Relaxed structures: FePt3

In FePt3, one Fe atom in 8 was replaced by Mn or Ni. All runs used one cell of 32 atoms, in which the atoms and the lattice relaxed.

FePt3 (P4/mmm), spin-polarized, relaxed in r2SCAN+rVV10:
{"group": "P4/mmm", "cell": {"a": 3.886, "c": 3.837}, "sites": [["Fe", "1a", 0, 0, 0], ["Pt", "1c", 0.5, 0.5, 0], ["Pt", "2e", 0, 0.5, 0.5]]}

FePt3 (P4/mmm), spin-polarized, relaxed in HISS:
{"group": "P4/mmm", "cell": {"a": 3.89, "c": 3.838}, "sites": [["Fe", "1a", 0, 0, 0], ["Pt", "1c", 0.5, 0.5, 0], ["Pt", "2e", 0, 0.5, 0.5]]}

Mn substituting for Fe in FePt3 (P4/mmm), 1 in 8, spin-polarized, relaxed in r2SCAN:
{"group": "I4/mmm", "cell": {"a": 7.811, "c": 15.405}, "sites": [["Fe", "2b", 0, 0, 0.5], ["Fe", "4c", 0, 0.5, 0], ["Fe", "4d", 0, 0.5, 0.25], ["Fe", "4e", 0, 0, 0.2491], ["Mn", "2a", 0, 0, 0], ["Pt", "8f", 0.25, 0.25, 0.25], ["Pt", "8h", 0.2483, 0.2483, 0.5], ["Pt", "16n", 0, 0.2495, 0.3747], ["Pt", "16n", 0, 0.2518, 0.1256]]}

Mn substituting for Fe in FePt3 (P4/mmm), 1 in 8, spin-polarized, relaxed in PBEsol:
{"group": "I4/mmm", "cell": {"a": 7.743, "c": 15.312}, "sites": [["Fe", "2b", 0, 0, 0.5], ["Fe", "4c", 0, 0.5, 0], ["Fe", "4d", 0, 0.5, 0.25], ["Fe", "4e", 0, 0, 0.2495], ["Mn", "2a", 0, 0, 0], ["Pt", "8f", 0.25, 0.25, 0.25], ["Pt", "8h", 0.249, 0.249, 0.5], ["Pt", "16n", 0, 0.2497, 0.3748], ["Pt", "16n", 0, 0.2511, 0.1254]]}

Mn substituting for Fe in FePt3 (P4/mmm), 1 in 8, spin-polarized, relaxed in r2SCAN+rVV10:
{"group": "I4/mmm", "cell": {"a": 7.782, "c": 15.349}, "sites": [["Fe", "2b", 0, 0, 0.5], ["Fe", "4c", 0, 0.5, 0], ["Fe", "4d", 0, 0.5, 0.25], ["Fe", "4e", 0, 0, 0.2491], ["Mn", "2a", 0, 0, 0], ["Pt", "8f", 0.25, 0.25, 0.25], ["Pt", "8h", 0.2484, 0.2484, 0.5], ["Pt", "16n", 0, 0.2495, 0.3747], ["Pt", "16n", 0, 0.2517, 0.1256]]}

Mn substituting for Fe in FePt3 (P4/mmm), 1 in 8, spin-polarized, relaxed in HSE06 (doubtful):
{"group": "I4/mmm", "cell": {"a": 7.818, "c": 15.376}, "sites": [["Fe", "2b", 0, 0, 0.5], ["Fe", "4c", 0, 0.5, 0], ["Fe", "4d", 0, 0.5, 0.25], ["Fe", "4e", 0, 0, 0.2487], ["Mn", "2a", 0, 0, 0], ["Pt", "8f", 0.25, 0.25, 0.25], ["Pt", "8h", 0.248, 0.248, 0.5], ["Pt", "16n", 0, 0.2492, 0.3744], ["Pt", "16n", 0, 0.2524, 0.126]]}

Mn substituting for Fe in FePt3 (P4/mmm), 1 in 8, spin-polarized, relaxed in HISS (doubtful):
{"group": "I4/mmm", "cell": {"a": 7.807, "c": 15.357}, "sites": [["Fe", "2b", 0, 0, 0.5], ["Fe", "4c", 0, 0.5, 0], ["Fe", "4d", 0, 0.5, 0.25], ["Fe", "4e", 0, 0, 0.2487], ["Mn", "2a", 0, 0, 0], ["Pt", "8f", 0.25, 0.25, 0.25], ["Pt", "8h", 0.2476, 0.2476, 0.5], ["Pt", "16n", 0, 0.2492, 0.3741], ["Pt", "16n", 0, 0.2526, 0.1263]]}

Ni substituting for Fe in FePt3 (P4/mmm), 1 in 8, spin-polarized, relaxed in r2SCAN:
{"group": "I4/mmm", "cell": {"a": 7.791, "c": 15.399}, "sites": [["Fe", "2b", 0, 0, 0.5], ["Fe", "4c", 0, 0.5, 0], ["Fe", "4d", 0, 0.5, 0.25], ["Fe", "4e", 0, 0, 0.2493], ["Ni", "2a", 0, 0, 0], ["Pt", "8f", 0.25, 0.25, 0.25], ["Pt", "8h", 0.2476, 0.2476, 0.5], ["Pt", "16n", 0, 0.2494, 0.1242], ["Pt", "16n", 0, 0.2505, 0.3743]]}

Ni substituting for Fe in FePt3 (P4/mmm), 1 in 8, spin-polarized, relaxed in PBEsol (doubtful):
{"group": "I4/mmm", "cell": {"a": 7.712, "c": 15.348}, "sites": [["Fe", "2b", 0, 0, 0.5], ["Fe", "4c", 0, 0.5, 0], ["Fe", "4d", 0, 0.5, 0.25], ["Fe", "4e", 0, 0, 0.2498], ["Ni", "2a", 0, 0, 0], ["Pt", "8f", 0.25, 0.25, 0.25], ["Pt", "8h", 0.2489, 0.2489, 0], ["Pt", "16n", 0, 0.2499, 0.3752], ["Pt", "16n", 0, 0.2502, 0.1254]]}

Ni substituting for Fe in FePt3 (P4/mmm), 1 in 8, spin-polarized, relaxed in r2SCAN+rVV10:
{"group": "I4/mmm", "cell": {"a": 7.762, "c": 15.341}, "sites": [["Fe", "2b", 0, 0, 0.5], ["Fe", "4c", 0, 0.5, 0], ["Fe", "4d", 0, 0.5, 0.25], ["Fe", "4e", 0, 0, 0.2493], ["Ni", "2a", 0, 0, 0], ["Pt", "8f", 0.25, 0.25, 0.25], ["Pt", "8h", 0.248, 0.248, 0.5], ["Pt", "16n", 0, 0.2494, 0.1243], ["Pt", "16n", 0, 0.2505, 0.3744]]}

Ni substituting for Fe in FePt3 (P4/mmm), 1 in 8, spin-polarized, relaxed in HSE06:
{"group": "I4/mmm", "cell": {"a": 7.796, "c": 15.384}, "sites": [["Fe", "2b", 0, 0, 0.5], ["Fe", "4c", 0, 0.5, 0], ["Fe", "4d", 0, 0.5, 0.25], ["Fe", "4e", 0, 0, 0.2492], ["Ni", "2a", 0, 0, 0], ["Pt", "8f", 0.25, 0.25, 0.25], ["Pt", "8h", 0.247, 0.247, 0.5], ["Pt", "16n", 0, 0.2497, 0.1246], ["Pt", "16n", 0, 0.2506, 0.3741]]}

Ni substituting for Fe in FePt3 (P4/mmm), 1 in 8, spin-polarized, relaxed in HISS (doubtful):
{"group": "I4/mmm", "cell": {"a": 7.786, "c": 15.361}, "sites": [["Fe", "2b", 0, 0, 0.5], ["Fe", "4c", 0, 0.5, 0], ["Fe", "4d", 0, 0.5, 0.25], ["Fe", "4e", 0, 0, 0.2493], ["Ni", "2a", 0, 0, 0], ["Pt", "8f", 0.25, 0.25, 0.25], ["Pt", "8h", 0.2472, 0.2472, 0.5], ["Pt", "16n", 0, 0.2501, 0.1251], ["Pt", "16n", 0, 0.2504, 0.3739]]}
